VOTe (Pmn21)

This crystal was modelled from VOSe (Pmn21; itself made from VO2 by substitution) by replacing Se by Te.

We optimised the atoms and lattice with plane-wave PBEsol in GPAW, keeping the symmetry. We then ran r2SCAN+rVV10 (VASP) on the result.

Computing times, on virtual CPUs of a shared server
Method | k-points | One run
PBEsol (GPAW) | 12×7×7 | 4.9 min on 8 CPUs
r2SCAN+rVV10 (VASP) | 12×7×7 | not given
One run is the wall time to compute the 6-atom cell from scratch, at fixed geometry with those k-points, plus any analysis of its bands, orbitals and charges, which differs between methods.

The density of states is a broadened average over interpolated bands, and can be 20% or more from the value at the Fermi level itself. Bulk VOTe was computed with parallel spins. At its relaxed geometry under PBEsol, one antiparallel start ends about 100 meV per magnetic atom higher, and no other order was tried.

data_VOTe
_symmetry_space_group_name_H-M 'Pmn21'
_symmetry_Int_Tables_number 31
_cell_length_a 3.242
_cell_length_b 5.776
_cell_length_c 5.367
_cell_angle_alpha 90
_cell_angle_beta 90
_cell_angle_gamma 90
loop_
_atom_site_label
_atom_site_fract_x
_atom_site_fract_y
_atom_site_fract_z
O1 0 0.4777 0.3281
V1 0 0.6256 0.0092
Te1 0 0.0145 0.6626

Formation energy (eV/atom): PBEsol gives −1.106
Spin moment per atom (μB): PBEsol gives 0.57, r2SCAN+rVV10 gives 0.65
Volume per atom (Å³): PBEsol gives 16.75
Density of states at E_F (states/eV per atom): PBEsol gives 0.62, r2SCAN+rVV10 gives 0.48

It has no band gap in PBEsol, and the states at the Fermi level are mainly V d. The machine-learned potential SevenNet-l3i5 has no result, as it relaxes the parent to another structure.